Relaxed structures: LiFePO4

In LiFePO4, one Fe atom in 4 was replaced by Cr, Cu or Ga. All runs used one cell of 28 atoms, in which the atoms and the lattice relaxed.

LiFePO4 (Cmcm), spin-polarized, relaxed in r2SCAN+rVV10:
{"group": "Cmcm", "cell": {"a": 5.575, "b": 8.198, "c": 6.101}, "sites": [["Fe", "4a", 0, 0, 0], ["Li", "4c", 0, 0.3351, 0.25], ["O", "8f", 0, 0.2446, 0.5435], ["O", "8g", 0.2222, 0.4656, 0.75], ["P", "4c", 0, 0.3506, 0.75]]}

LiFePO4 (Cmcm), spin-polarized, relaxed in HSE06:
{"group": "Cmcm", "cell": {"a": 5.599, "b": 8.254, "c": 6.139}, "sites": [["Fe", "4a", 0, 0, 0], ["Li", "4c", 0, 0.3367, 0.75], ["O", "8f", 0, 0.2451, 0.0451], ["O", "8g", 0.2209, 0.464, 0.25], ["P", "4c", 0, 0.3499, 0.25]]}

LiFePO4 (Cmcm), spin-polarized, relaxed in HISS:
{"group": "Cmcm", "cell": {"a": 5.56, "b": 8.23, "c": 6.127}, "sites": [["Fe", "4a", 0, 0, 0], ["Li", "4c", 0, 0.3355, 0.25], ["O", "8f", 0, 0.2459, 0.546], ["O", "8g", 0.2213, 0.464, 0.75], ["P", "4c", 0, 0.3505, 0.75]]}

Cr substituting for Fe in LiFePO4 (Cmcm), 1 in 4, spin-polarized, relaxed in r2SCAN:
{"group": "C2/m", "cell": {"a": 14.676, "b": 5.622, "c": 8.225, "beta": 123.79}, "sites": [["Cr", "2a", 0, 0, 0], ["Fe", "2d", 0, 0.5, 0.5], ["Fe", "4i", 0.2467, 0.5, 0.7461], ["Li", "4i", 0.1237, 0.5, 0.288], ["Li", "4i", 0.1244, 0, 0.7904], ["O", "4i", 0.0223, 0, 0.2651], ["O", "4i", 0.0234, 0.5, 0.7733], ["O", "4i", 0.2286, 0, 0.4734], ["O", "4i", 0.2296, 0.5, 0.9722], ["O", "8j", 0.1228, 0.2199, 0.5879], ["O", "8j", 0.1292, 0.2801, 0.0965], ["P", "4i", 0.1246, 0, 0.4741], ["P", "4i", 0.1274, 0.5, 0.9797]]}

Cr substituting for Fe in LiFePO4 (Cmcm), 1 in 4, spin-polarized, relaxed in PBEsol:
{"group": "C2/m", "cell": {"a": 14.54, "b": 5.617, "c": 8.235, "beta": 124.38}, "sites": [["Cr", "2a", 0, 0, 0], ["Fe", "2d", 0, 0.5, 0.5], ["Fe", "4i", 0.2378, 0.5, 0.7381], ["Li", "4i", 0.1256, 0.5, 0.2892], ["Li", "4i", 0.1256, 0, 0.7902], ["O", "4i", 0.0189, 0.5, 0.7641], ["O", "4i", 0.0206, 0, 0.2593], ["O", "4i", 0.2285, 0.5, 0.973], ["O", "4i", 0.2306, 0, 0.4733], ["O", "8j", 0.1226, 0.2181, 0.5881], ["O", "8j", 0.1238, 0.2772, 0.0916], ["P", "4i", 0.1235, 0.5, 0.9755], ["P", "4i", 0.1251, 0, 0.4726]]}

Cr substituting for Fe in LiFePO4 (Cmcm), 1 in 4, spin-polarized, relaxed in r2SCAN+rVV10:
{"group": "C2/m", "cell": {"a": 14.621, "b": 5.599, "c": 8.203, "beta": 123.83}, "sites": [["Cr", "2a", 0, 0, 0], ["Fe", "2d", 0, 0.5, 0.5], ["Fe", "4i", 0.2465, 0.5, 0.7458], ["Li", "4i", 0.1236, 0.5, 0.2882], ["Li", "4i", 0.1242, 0, 0.7905], ["O", "4i", 0.0221, 0, 0.2652], ["O", "4i", 0.0233, 0.5, 0.7734], ["O", "4i", 0.2293, 0, 0.4747], ["O", "4i", 0.2303, 0.5, 0.9733], ["O", "8j", 0.1228, 0.2205, 0.5889], ["O", "8j", 0.1294, 0.2794, 0.0976], ["P", "4i", 0.1248, 0, 0.4748], ["P", "4i", 0.1277, 0.5, 0.9804]]}

Cr substituting for Fe in LiFePO4 (Cmcm), 1 in 4, spin-polarized, relaxed in HSE06:
{"group": "C2/m", "cell": {"a": 14.782, "b": 5.633, "c": 8.231, "beta": 123.64}, "sites": [["Cr", "2a", 0, 0, 0], ["Fe", "2d", 0, 0.5, 0.5], ["Fe", "4i", 0.2499, 0.5, 0.7502], ["Li", "4i", 0.1236, 0, 0.4596], ["Li", "4i", 0.1241, 0.5, 0.9607], ["O", "4i", 0.0237, 0, 0.7807], ["O", "4i", 0.0246, 0.5, 0.2797], ["O", "4i", 0.2281, 0, 0.9826], ["O", "4i", 0.2291, 0.5, 0.4847], ["O", "8j", 0.1248, 0.2199, 0.6612], ["O", "8j", 0.1274, 0.2813, 0.1627], ["P", "4i", 0.1257, 0, 0.776], ["P", "4i", 0.1274, 0.5, 0.2773]]}

Cr substituting for Fe in LiFePO4 (Cmcm), 1 in 4, spin-polarized, relaxed in HISS:
{"group": "C2/m", "cell": {"a": 14.757, "b": 5.593, "c": 8.209, "beta": 123.61}, "sites": [["Cr", "2a", 0, 0, 0], ["Fe", "2d", 0, 0.5, 0.5], ["Fe", "4i", 0.2497, 0.5, 0.7502], ["Li", "4i", 0.1236, 0, 0.4585], ["Li", "4i", 0.1241, 0.5, 0.9598], ["O", "4i", 0.0242, 0, 0.7805], ["O", "4i", 0.0251, 0.5, 0.2793], ["O", "4i", 0.2276, 0, 0.9811], ["O", "4i", 0.2286, 0.5, 0.4835], ["O", "8j", 0.1247, 0.2204, 0.6611], ["O", "8j", 0.1276, 0.2809, 0.1629], ["P", "4i", 0.1256, 0, 0.7753], ["P", "4i", 0.1274, 0.5, 0.2767]]}

Cu substituting for Fe in LiFePO4 (Cmcm), 1 in 4, spin-polarized, relaxed in r2SCAN:
{"group": "C2/m", "cell": {"a": 14.656, "b": 5.584, "c": 8.19, "beta": 123.54}, "sites": [["Cu", "2a", 0, 0, 0], ["Fe", "2d", 0, 0.5, 0.5], ["Fe", "4i", 0.2497, 0, 0.2482], ["Li", "4i", 0.1222, 0, 0.452], ["Li", "4i", 0.1222, 0.5, 0.9606], ["O", "4i", 0.0226, 0, 0.7794], ["O", "4i", 0.0253, 0.5, 0.2819], ["O", "4i", 0.2291, 0, 0.983], ["O", "4i", 0.2306, 0.5, 0.49], ["O", "8j", 0.1249, 0.223, 0.6597], ["O", "8j", 0.1308, 0.2796, 0.1657], ["P", "4i", 0.125, 0, 0.7757], ["P", "4i", 0.1294, 0.5, 0.2793]]}

Cu substituting for Fe in LiFePO4 (Cmcm), 1 in 4, spin-polarized, relaxed in PBEsol:
{"group": "C2/m", "cell": {"a": 14.575, "b": 5.568, "c": 8.207, "beta": 123.66}, "sites": [["Cu", "2a", 0, 0, 0], ["Fe", "2d", 0, 0.5, 0.5], ["Fe", "4i", 0.2466, 0.5, 0.748], ["Li", "4i", 0.1214, 0.5, 0.9598], ["Li", "4i", 0.1217, 0, 0.4509], ["O", "4i", 0.0219, 0, 0.7806], ["O", "4i", 0.0249, 0.5, 0.2816], ["O", "4i", 0.2307, 0, 0.9856], ["O", "4i", 0.2321, 0.5, 0.493], ["O", "8j", 0.1248, 0.2238, 0.659], ["O", "8j", 0.1328, 0.2778, 0.1667], ["P", "4i", 0.1254, 0, 0.7776], ["P", "4i", 0.1305, 0.5, 0.2801]]}

Cu substituting for Fe in LiFePO4 (Cmcm), 1 in 4, spin-polarized, relaxed in r2SCAN+rVV10:
{"group": "C2/m", "cell": {"a": 14.604, "b": 5.559, "c": 8.172, "beta": 123.62}, "sites": [["Cu", "2a", 0, 0, 0], ["Fe", "2d", 0, 0.5, 0.5], ["Fe", "4i", 0.2497, 0, 0.2482], ["Li", "4i", 0.122, 0.5, 0.9601], ["Li", "4i", 0.1221, 0, 0.4519], ["O", "4i", 0.0223, 0, 0.7788], ["O", "4i", 0.0248, 0.5, 0.2811], ["O", "4i", 0.2298, 0, 0.9831], ["O", "4i", 0.2311, 0.5, 0.4898], ["O", "8j", 0.125, 0.2237, 0.6588], ["O", "8j", 0.1306, 0.2788, 0.1645], ["P", "4i", 0.1251, 0, 0.7754], ["P", "4i", 0.1293, 0.5, 0.2787]]}

Cu substituting for Fe in LiFePO4 (Cmcm), 1 in 4, spin-polarized, relaxed in HSE06:
{"group": "C2/m", "cell": {"a": 14.743, "b": 5.59, "c": 8.169, "beta": 123.24}, "sites": [["Cu", "2a", 0, 0, 0], ["Fe", "2d", 0, 0.5, 0.5], ["Fe", "4i", 0.2495, 0.5, 0.748], ["Li", "4i", 0.1235, 0, 0.4589], ["Li", "4i", 0.1242, 0.5, 0.9579], ["O", "4i", 0.0231, 0, 0.7875], ["O", "4i", 0.0238, 0.5, 0.2779], ["O", "4i", 0.2275, 0, 0.9837], ["O", "4i", 0.2278, 0.5, 0.4805], ["O", "8j", 0.1229, 0.2206, 0.662], ["O", "8j", 0.1259, 0.2783, 0.1588], ["P", "4i", 0.1245, 0, 0.7788], ["P", "4i", 0.1258, 0.5, 0.2732]]}

Cu substituting for Fe in LiFePO4 (Cmcm), 1 in 4, spin-polarized, relaxed in HISS:
{"group": "C2/m", "cell": {"a": 14.699, "b": 5.553, "c": 8.143, "beta": 123.21}, "sites": [["Cu", "2a", 0, 0, 0], ["Fe", "2d", 0, 0.5, 0.5], ["Fe", "4i", 0.2496, 0.5, 0.7481], ["Li", "4i", 0.1234, 0, 0.4577], ["Li", "4i", 0.1241, 0.5, 0.9567], ["O", "4i", 0.0239, 0, 0.7885], ["O", "4i", 0.0242, 0.5, 0.2777], ["O", "4i", 0.2273, 0.5, 0.479], ["O", "4i", 0.2274, 0, 0.9827], ["O", "8j", 0.1229, 0.2209, 0.6622], ["O", "8j", 0.1257, 0.2779, 0.1586], ["P", "4i", 0.1246, 0, 0.7786], ["P", "4i", 0.1257, 0.5, 0.2725]]}

Ga substituting for Fe in LiFePO4 (Cmcm), 1 in 4, spin-polarized, relaxed in r2SCAN:
{"group": "C2/m", "cell": {"a": 14.665, "b": 5.535, "c": 8.232, "beta": 123.92}, "sites": [["Fe", "2d", 0, 0.5, 0.5], ["Fe", "4i", 0.2371, 0.5, 0.7429], ["Ga", "2a", 0, 0, 0], ["Li", "4i", 0.1279, 0, 0.7865], ["Li", "4i", 0.1293, 0.5, 0.3044], ["O", "4i", 0.0174, 0.5, 0.7689], ["O", "4i", 0.0192, 0, 0.2519], ["O", "4i", 0.2243, 0.5, 0.9836], ["O", "4i", 0.2258, 0, 0.4668], ["O", "8j", 0.1168, 0.2714, 0.0901], ["O", "8j", 0.1186, 0.219, 0.579], ["P", "4i", 0.1182, 0.5, 0.9763], ["P", "4i", 0.1224, 0, 0.4662]]}

Ga substituting for Fe in LiFePO4 (Cmcm), 1 in 4, spin-polarized, relaxed in PBEsol:
{"group": "C2/m", "cell": {"a": 14.572, "b": 5.582, "c": 8.221, "beta": 124.13}, "sites": [["Fe", "2d", 0, 0.5, 0.5], ["Fe", "4i", 0.2318, 0.5, 0.7355], ["Ga", "2a", 0, 0, 0], ["Li", "4i", 0.1286, 0, 0.7892], ["Li", "4i", 0.1298, 0.5, 0.3008], ["O", "4i", 0.0155, 0.5, 0.764], ["O", "4i", 0.0179, 0, 0.2515], ["O", "4i", 0.2247, 0.5, 0.9773], ["O", "4i", 0.2272, 0, 0.466], ["O", "8j", 0.1183, 0.2729, 0.0903], ["O", "8j", 0.1195, 0.2175, 0.5819], ["P", "4i", 0.1183, 0.5, 0.974], ["P", "4i", 0.1229, 0, 0.4671]]}

Ga substituting for Fe in LiFePO4 (Cmcm), 1 in 4, spin-polarized, relaxed in r2SCAN+rVV10:
{"group": "C2/m", "cell": {"a": 14.623, "b": 5.509, "c": 8.208, "beta": 123.93}, "sites": [["Fe", "2d", 0, 0.5, 0.5], ["Fe", "4i", 0.238, 0.5, 0.7443], ["Ga", "2a", 0, 0, 0], ["Li", "4i", 0.1276, 0, 0.7865], ["Li", "4i", 0.1294, 0.5, 0.3053], ["O", "4i", 0.0174, 0.5, 0.7692], ["O", "4i", 0.0187, 0, 0.252], ["O", "4i", 0.2249, 0.5, 0.9847], ["O", "4i", 0.2259, 0, 0.4669], ["O", "8j", 0.1169, 0.2706, 0.0912], ["O", "8j", 0.1187, 0.2199, 0.5801], ["P", "4i", 0.1184, 0.5, 0.977], ["P", "4i", 0.1223, 0, 0.4667]]}

Ga substituting for Fe in LiFePO4 (Cmcm), 1 in 4, spin-polarized, relaxed in HSE06:
{"group": "C2/m", "cell": {"a": 14.653, "b": 5.541, "c": 8.248, "beta": 123.58}, "sites": [["Fe", "2d", 0, 0.5, 0.5], ["Fe", "4i", 0.2359, 0.5, 0.7315], ["Ga", "2a", 0, 0, 0], ["Li", "4i", 0.1281, 0, 0.4688], ["Li", "4i", 0.1284, 0.5, 0.9515], ["O", "4i", 0.0167, 0.5, 0.2628], ["O", "4i", 0.0211, 0, 0.7878], ["O", "4i", 0.2225, 0.5, 0.46], ["O", "4i", 0.2265, 0, 0.9835], ["O", "8j", 0.1171, 0.2711, 0.1429], ["O", "8j", 0.1223, 0.2178, 0.6609], ["P", "4i", 0.1177, 0.5, 0.2581], ["P", "4i", 0.1246, 0, 0.7798]]}
